Trigonal ScFe3O6 from first principles

ScFe3O6 was built from TiFe3O6 (R3) by replacing Ti by Sc.

Structure relaxed by PBE in the program VASP. Relaxed separately: the machine-learned potential CHGNet 0.3.0.

Computing times, on virtual CPUs of a shared server
Method | k-points | One run
PBE (VASP) | 8×8×8 | 2.7 min on 8 CPUs
CHGNet 0.3.0 | n/a | under 1 s on 1 CPU
One run is the wall time to compute the 10-atom cell from scratch, at fixed geometry with those k-points, plus any analysis of its bands, orbitals and charges, which differs between methods.

Bulk ScFe3O6 was computed with one antiparallel order, which can lower its symmetry. At its relaxed geometry under PBE, the parallel order ends about 365 meV per magnetic atom higher, and no other order was tried.

Property | Method and value
Band gap (eV) | PBE gives 0.54
Formation energy (eV/atom) | PBE gives −1.805
Spin moment per atom (μB) | PBE gives 0.50
Volume per atom (Å³) | PBE gives 10.60, CHGNet 0.3.0 gives 10.99
Bulk modulus (GPa) | CHGNet 0.3.0 gives 138

In PBE the valence edge is mainly O p and Fe d; the conduction edge is mainly Fe d.

At 0 K, CHGNet 0.3.0 finds no imaginary vibration in a supercell of 80 atoms.

The crystal is trigonal (R3). Its primitive cell in JSON:
{"lattice_angstrom": [[2.5607, -1.4784, -4.6661], [-2.5607, -1.4784, -4.6661], [0.0, 2.9568, -4.6661]], "species": ["O", "O", "O", "O", "O", "O", "Sc", "Fe", "Fe", "Fe"], "fractional": [[0.5394, 0.9427, 0.2684], [0.9427, 0.2684, 0.5394], [0.2684, 0.5394, 0.9427], [0.431, 0.0609, 0.7563], [0.0609, 0.7563, 0.431], [0.7563, 0.431, 0.0609], [0.8558, 0.8558, 0.8558], [0.3574, 0.3574, 0.3574], [0.6432, 0.6432, 0.6432], [0.145, 0.145, 0.145]]}